Monoclinic Ga4TeS3 from first principles

Ga4TeS3 was built from Ga4TeS3 (Cm; itself made from GaS by substitution) by rearranging the S and Te atoms into a pattern of space group P1.

Structure relaxed by rev-vdW-DF2 in the program VASP. Also run on that structure: the hybrid HSE06+D3(BJ) (VASP). Relaxed separately: the machine-learned potential SevenNet-0+D3(BJ).

Computing times, on virtual CPUs of a shared Intel Xeon server
Method | k-points | One run
rev-vdW-DF2 (VASP) | 4×5×4 | not given
r2SCAN+D3(BJ) (GPAW) | 4×5×4 | 4.8 min on 8 CPUs
MN12-SX (VASP) | 2×2×2 | not given
HSE06+D3(BJ) (VASP) | 3×3×2 | not given
SevenNet-0+D3(BJ) | n/a | under 1 s on 1 CPU
One run is the wall time to compute the 16-atom cell from scratch, at fixed geometry with those k-points, plus any analysis of its bands, orbitals and charges, which differs between methods.

Spin-orbit coupling is left out of the properties listed below, though the crystal holds Te. The formation energy's elemental references include the S8 molecule.

data_Ga4TeS3
_symmetry_space_group_name_H-M 'Pm'
_symmetry_Int_Tables_number 6
_cell_length_a 6.452
_cell_length_b 3.752
_cell_length_c 8.289
_cell_angle_alpha 90
_cell_angle_beta 104.76
_cell_angle_gamma 90
loop_
_atom_site_label
_atom_site_fract_x
_atom_site_fract_y
_atom_site_fract_z
S1 0.2571 0.5 0.2767
Te1 0.7685 0 0.3233
S2 0.2396 0 0.7075
S3 0.7427 0.5 0.717
Ga1 0.4459 0.5 0.8391
Ga2 0.9535 0 0.8438
Ga3 0.0571 0 0.149
Ga4 0.5355 0.5 0.1437

Property | Method and value
Band gap (eV) | rev-vdW-DF2 gives 0.86, HSE06+D3(BJ) gives 1.81
Formation energy (eV/atom) | rev-vdW-DF2 gives −0.595, SevenNet-0+D3(BJ) gives −0.598
Volume per atom (Å³) | rev-vdW-DF2 gives 24.26, SevenNet-0+D3(BJ) gives 23.61
Bulk modulus (GPa) | SevenNet-0+D3(BJ) gives 27
Harmonic-mean electron mass (m_e) | rev-vdW-DF2 gives 0.180

In rev-vdW-DF2 the conduction edge is mainly Ga s and S s.

At 0 K, SevenNet-0+D3(BJ) finds no imaginary vibration at the zone centre. In rev-vdW-DF2 another ordering, of space group C2/m, lies 12 meV/atom lower.